Relaxed structures: Pt5PdSi3

In Pt5PdSi3, every Pd atom was replaced by Ni, Ge or Ir. Each began in the structure of Pt5PdSi3, and the atoms and the lattice relaxed within its symmetry.

Pt5PdSi3 (Amm2), relaxed in PBEsol:
{"group": "Amm2", "cell": {"a": 3.522, "b": 11.319, "c": 6.435}, "sites": [["Pd", "2a", 0, 0, 0.2687], ["Pt", "2b", 0.5, 0, 0.612], ["Pt", "4d", 0, 0.138, 0.8629], ["Pt", "4e", 0.5, 0.1879, 0.2018], ["Si", "2b", 0.5, 0, 0.9956], ["Si", "4d", 0, 0.1657, 0.4971]]}

Pt5NiSi3 (Amm2), relaxed in r2SCAN:
{"group": "Amm2", "cell": {"a": 3.581, "b": 11.187, "c": 6.297}, "sites": [["Ni", "2a", 0, 0, 0.2511], ["Pt", "2b", 0.5, 0, 0.6002], ["Pt", "4d", 0, 0.1388, 0.8632], ["Pt", "4e", 0.5, 0.1761, 0.2234], ["Si", "2b", 0.5, 0, 0.9968], ["Si", "4d", 0, 0.1588, 0.4893]]}

Pt5NiSi3 (Amm2), relaxed in PBEsol:
{"group": "Amm2", "cell": {"a": 3.54, "b": 11.159, "c": 6.296}, "sites": [["Ni", "2a", 0, 0, 0.2551], ["Pt", "2b", 0.5, 0, 0.5987], ["Pt", "4d", 0, 0.1378, 0.8639], ["Pt", "4e", 0.5, 0.1789, 0.2191], ["Si", "2b", 0.5, 0, 0.9993], ["Si", "4d", 0, 0.1597, 0.4904]]}

Pt5GeSi3 (Amm2), unstable to distortion according to a learned potential, relaxed in PBEsol:
{"group": "Amm2", "cell": {"a": 3.531, "b": 12.714, "c": 6.139}, "sites": [["Ge", "2a", 0, 0, 0.2889], ["Pt", "2b", 0.5, 0, 0.5785], ["Pt", "4d", 0, 0.1287, 0.8525], ["Pt", "4e", 0.5, 0.1597, 0.2337], ["Si", "2b", 0.5, 0, 0.9617], ["Si", "4d", 0, 0.202, 0.4993]]}

Pt5IrSi3 (Amm2), relaxed in PBEsol:
{"group": "Amm2", "cell": {"a": 3.625, "b": 11.302, "c": 6.294}, "sites": [["Ir", "2a", 0, 0, 0.2647], ["Pt", "2b", 0.5, 0, 0.6184], ["Pt", "4d", 0, 0.1381, 0.8601], ["Pt", "4e", 0.5, 0.1907, 0.2046], ["Si", "2b", 0.5, 0, 0.0059], ["Si", "4d", 0, 0.1651, 0.4908]]}

Pt5GeSi3 (Amm2), held on the lattice of Pt5PdSi3, relaxed in r2SCAN:
{"group": "Amm2", "cell": {"a": 3.588, "b": 11.345, "c": 6.396}, "sites": [["Ge", "2a", 0, 0, 0.2436], ["Pt", "2b", 0.5, 0, 0.586], ["Pt", "4d", 0, 0.139, 0.8633], ["Pt", "4e", 0.5, 0.1723, 0.2362], ["Si", "2b", 0.5, 0, 0.9589], ["Si", "4d", 0, 0.1722, 0.5063]]}

Pt5GeSi3 (Amm2), held on the lattice of Pt5PdSi3, relaxed in PBEsol:
{"group": "Amm2", "cell": {"a": 3.522, "b": 11.319, "c": 6.435}, "sites": [["Ge", "2a", 0, 0, 0.2535], ["Pt", "2b", 0.5, 0, 0.5789], ["Pt", "4d", 0, 0.1368, 0.8624], ["Pt", "4e", 0.5, 0.1754, 0.2315], ["Si", "2b", 0.5, 0, 0.9601], ["Si", "4d", 0, 0.1759, 0.5098]]}
